Relaxed structures: ZrSnS4

In ZrSnS4, one S atom in 16 (next to 1 Sn and 2 Zr) was replaced by P or Se. All runs used one cell of 24 atoms, in which the atoms and the lattice relaxed.

ZrSnS4 (Imma), relaxed in LDA (GPAW):
{"group": "Imma", "cell": {"a": 7.192, "b": 7.201, "c": 10.291}, "sites": [["S", "8h", 0, 0.0037, 0.2466], ["S", "8i", 0.2477, 0.25, 0.5006], ["Sn", "4b", 0, 0, 0.5], ["Zr", "4c", 0.25, 0.25, 0.25]]}

ZrSnS4 (Imma), relaxed in PBE (CP2K):
{"group": "Imma", "cell": {"a": 7.386, "b": 7.468, "c": 10.666}, "sites": [["S", "8h", 0, 0.0096, 0.2487], ["S", "8i", 0.2455, 0.25, 0.4972], ["Sn", "4b", 0, 0, 0.5], ["Zr", "4c", 0.25, 0.25, 0.25]]}

P substituting for S (next to 1 Sn and 2 Zr) in ZrSnS4 (Imma), 1 in 16, relaxed in LDA (GPAW):
24
Lattice="0 -7.0967 0 7.0402 0 0.0237 0.0335 0 10.581" pbc="T T T"
S 5.457 -1.774 0.049
P 1.797 -5.323 0.518
Sn 1.625 -1.774 2.353
S 3.436 -3.543 2.498
S 3.436 -0.005 2.498
S 6.924 -3.544 2.727
S 6.924 -0.004 2.727
Sn 5.152 -1.774 3.071
S 5.376 -5.323 5.053
S 1.922 -1.774 5.077
Zr 0.251 -7.074 5.285
S 1.905 -5.323 5.298
Zr 0.251 -3.571 5.285
S 5.391 -1.774 5.532
Sn 5.087 -5.323 7.51
S 6.907 -7.068 7.847
S 6.907 -3.577 7.847
S 3.344 -7.052 8.02
S 3.344 -3.593 8.02
Sn 1.518 -5.323 8.616
S 1.87 -1.774 10.427
S 5.482 -5.323 10.529
Zr 3.827 -3.531 10.536
Zr 3.827 -0.017 10.536

P substituting for S (next to 1 Sn and 2 Zr) in ZrSnS4 (Imma), 1 in 16, relaxed in PBE (CP2K):
24
Lattice="0 -7.3174 0 7.3164 0 0.0471 0.0685 0 11.0237" pbc="T T T"
S 5.574 -5.488 0.041
P 1.867 -5.488 0.415
Sn 1.729 -1.829 2.489
S 3.606 -3.621 2.607
S 3.606 -0.038 2.607
S 7.229 -3.625 2.902
S 7.229 -0.033 2.902
Sn 5.394 -1.829 3.211
S 5.613 -5.488 5.348
S 1.907 -5.488 5.415
S 1.933 -1.829 5.361
Zr 0.256 -7.295 5.504
Zr 0.256 -3.681 5.504
S 5.629 -1.829 5.705
Sn 5.335 -5.488 7.839
S 7.222 -7.261 8.15
S 7.222 -3.715 8.15
S 3.547 -7.253 8.422
S 3.547 -3.723 8.422
Sn 1.643 -5.488 8.93
Zr 3.998 -3.64 11.017
S 2.004 -1.829 10.955
S 5.662 -1.829 11.009
Zr 3.998 -0.019 11.017

Se substituting for S (next to 1 Sn and 2 Zr) in ZrSnS4 (Imma), 1 in 16, relaxed in LDA (GPAW):
24
Lattice="0 -7.1996 0 7.1374 0 0.0227 0.0324 0 10.4302" pbc="T T T"
S 5.449 -1.8 0.144
Se 1.762 -5.4 0.317
Sn 1.674 -1.8 2.324
S 3.487 -3.572 2.567
S 3.487 -0.028 2.567
S 7.042 -3.566 2.667
S 7.042 -0.034 2.667
Sn 5.228 -1.8 2.951
S 5.473 -5.4 5.031
S 1.877 -1.8 5.084
Zr 0.198 -7.198 5.206
Zr 0.198 -3.601 5.206
S 1.876 -5.4 5.349
S 5.474 -1.8 5.445
Sn 5.239 -5.4 7.533
S 7.044 -7.178 7.788
S 7.044 -3.621 7.788
S 3.48 -7.168 7.869
S 3.48 -3.632 7.869
Sn 1.657 -5.4 8.122
S 1.932 -1.8 10.243
S 5.452 -5.4 10.304
Zr 3.807 -3.578 10.423
Zr 3.807 -0.022 10.423

Se substituting for S (next to 1 Sn and 2 Zr) in ZrSnS4 (Imma), 1 in 16, relaxed in r2SCAN (VASP):
24
Lattice="0 -7.4203 0 7.3396 0 0.0159 0.0228 0 10.607" pbc="T T T"
Se 1.785 -5.565 0.134
S 5.498 -1.855 0.089
S 3.662 -3.636 2.619
Sn 1.821 -1.855 2.574
S 3.662 -0.074 2.619
S 7.322 -3.63 2.699
S 7.322 -0.08 2.699
Sn 5.475 -1.855 2.779
S 1.815 -1.855 5.231
Zr 0.067 -7.419 5.298
S 5.595 -5.565 5.282
Zr 0.067 -3.711 5.298
S 1.815 -5.565 5.387
S 5.594 -1.855 5.351
S 7.312 -7.356 7.925
Sn 5.481 -5.565 7.865
S 7.312 -3.775 7.925
S 3.653 -7.344 7.986
S 3.653 -3.787 7.986
Sn 1.797 -5.565 8.052
S 5.486 -5.565 10.529
Zr 3.781 -3.684 10.592
S 1.953 -1.855 10.587
Zr 3.781 -0.026 10.592

Se substituting for S (next to 1 Sn and 2 Zr) in ZrSnS4 (Imma), 1 in 16, relaxed in PBE (CP2K):
24
Lattice="0 -7.4156 0 7.3968 0 0.0295 0.0423 0 10.8301" pbc="T T T"
S 5.594 -1.854 0.074
Se 1.842 -5.562 0.282
Sn 1.756 -1.854 2.418
S 3.635 -3.653 2.631
S 3.635 -0.055 2.631
S 7.315 -3.648 2.814
S 7.315 -0.06 2.814
Sn 5.44 -1.854 3.084
S 5.698 -5.562 5.279
S 1.892 -1.854 5.333
Zr 0.216 -7.41 5.408
Zr 0.216 -3.714 5.408
S 1.889 -5.562 5.482
S 5.7 -1.854 5.603
Sn 5.437 -5.562 7.809
S 7.31 -7.367 8.053
S 7.31 -3.757 8.053
S 3.614 -7.356 8.211
S 3.614 -3.767 8.211
Sn 1.726 -5.562 8.471
S 2.039 -1.854 10.699
S 5.595 -5.562 10.754
Zr 3.959 -3.68 10.827
Zr 3.959 -0.028 10.827
